Relaxed structures: HfB2

In HfB2, one Hf atom in 8 was replaced by Cr, Fe or Re. All runs used one cell of 24 atoms, in which the atoms and the lattice relaxed.

Cr substituting for Hf in HfB2 (P6/mmm), 1 in 8, spin-polarized, relaxed in PBEsol (Quantum ESPRESSO):
{"group": "P6/mmm", "cell": {"a": 6.217, "c": 6.811}, "sites": [["B", "4h", "1/3", "2/3", 0.2469], ["B", "12o", 0.1651, 0.3301, 0.2458], ["Cr", "1a", 0, 0, 0], ["Hf", "1b", 0, 0, 0.5], ["Hf", "3f", 0, 0.5, 0], ["Hf", "3g", 0, 0.5, 0.5]]}

Cr substituting for Hf in HfB2 (P6/mmm), 1 in 8, spin-polarized, relaxed in LDA (VASP):
{"group": "P6/mmm", "cell": {"a": 6.171, "c": 6.769}, "sites": [["B", "4h", "1/3", "2/3", 0.2466], ["B", "12o", 0.1649, 0.3299, 0.2457], ["Cr", "1a", 0, 0, 0], ["Hf", "1b", 0, 0, 0.5], ["Hf", "3f", 0, 0.5, 0], ["Hf", "3g", 0, 0.5, 0.5]]}

Cr substituting for Hf in HfB2 (P6/mmm), 1 in 8, spin-polarized, relaxed in TM (VASP):
{"group": "P6/mmm", "cell": {"a": 6.211, "c": 6.808}, "sites": [["B", "4h", "1/3", "2/3", 0.2469], ["B", "12o", 0.165, 0.33, 0.246], ["Cr", "1a", 0, 0, 0], ["Hf", "1b", 0, 0, 0.5], ["Hf", "3f", 0, 0.5, 0], ["Hf", "3g", 0, 0.5, 0.5]]}

Fe substituting for Hf in HfB2 (P6/mmm), 1 in 8, spin-polarized, relaxed in PBEsol (Quantum ESPRESSO):
{"group": "P6/mmm", "cell": {"a": 6.217, "c": 6.859}, "sites": [["B", "4h", "1/3", "2/3", 0.2488], ["B", "12o", 0.1659, 0.3318, 0.2478], ["Fe", "1a", 0, 0, 0], ["Hf", "1b", 0, 0, 0.5], ["Hf", "3f", 0, 0.5, 0], ["Hf", "3g", 0, 0.5, 0.5]]}

Fe substituting for Hf in HfB2 (P6/mmm), 1 in 8, spin-polarized, relaxed in LDA (VASP) (doubtful):
{"group": "P6/mmm", "cell": {"a": 6.175, "c": 6.769}, "sites": [["B", "4h", "1/3", "2/3", 0.248], ["B", "12o", 0.1656, 0.3313, 0.2469], ["Fe", "1a", 0, 0, 0], ["Hf", "1b", 0, 0, 0.5], ["Hf", "3f", 0, 0.5, 0], ["Hf", "3g", 0, 0.5, 0.5]]}

Fe substituting for Hf in HfB2 (P6/mmm), 1 in 8, spin-polarized, relaxed in TM (VASP) (doubtful):
{"group": "P6/mmm", "cell": {"a": 6.213, "c": 6.81}, "sites": [["B", "4h", "1/3", "2/3", 0.248], ["B", "12o", 0.1656, 0.3311, 0.2468], ["Fe", "1a", 0, 0, 0], ["Hf", "1b", 0, 0, 0.5], ["Hf", "3f", 0, 0.5, 0], ["Hf", "3g", 0, 0.5, 0.5]]}

Re substituting for Hf in HfB2 (P6/mmm), 1 in 8, relaxed in r2SCAN (VASP):
{"group": "P6/mmm", "cell": {"a": 6.238, "c": 6.881}, "sites": [["B", "4h", "1/3", "2/3", 0.2465], ["B", "12o", 0.166, 0.332, 0.2483], ["Hf", "1b", 0, 0, 0.5], ["Hf", "3f", 0, 0.5, 0], ["Hf", "3g", 0, 0.5, 0.5], ["Re", "1a", 0, 0, 0]]}

Re substituting for Hf in HfB2 (P6/mmm), 1 in 8, relaxed in PBEsol (Quantum ESPRESSO):
{"group": "P6/mmm", "cell": {"a": 6.229, "c": 6.827}, "sites": [["B", "4h", "1/3", "2/3", 0.2466], ["B", "12o", 0.1659, 0.3319, 0.2479], ["Hf", "1b", 0, 0, 0.5], ["Hf", "3f", 0, 0.5, 0], ["Hf", "3g", 0, 0.5, 0.5], ["Re", "1a", 0, 0, 0]]}

Re substituting for Hf in HfB2 (P6/mmm), 1 in 8, relaxed in LDA (VASP):
{"group": "P6/mmm", "cell": {"a": 6.189, "c": 6.783}, "sites": [["B", "4h", "1/3", "2/3", 0.2466], ["B", "12o", 0.1661, 0.3321, 0.2482], ["Hf", "1b", 0, 0, 0.5], ["Hf", "3f", 0, 0.5, 0], ["Hf", "3g", 0, 0.5, 0.5], ["Re", "1a", 0, 0, 0]]}

Re substituting for Hf in HfB2 (P6/mmm), 1 in 8, relaxed in TM (VASP):
{"group": "P6/mmm", "cell": {"a": 6.225, "c": 6.819}, "sites": [["B", "4h", "1/3", "2/3", 0.2467], ["B", "12o", 0.166, 0.332, 0.2481], ["Hf", "1b", 0, 0, 0.5], ["Hf", "3f", 0, 0.5, 0], ["Hf", "3g", 0, 0.5, 0.5], ["Re", "1a", 0, 0, 0]]}
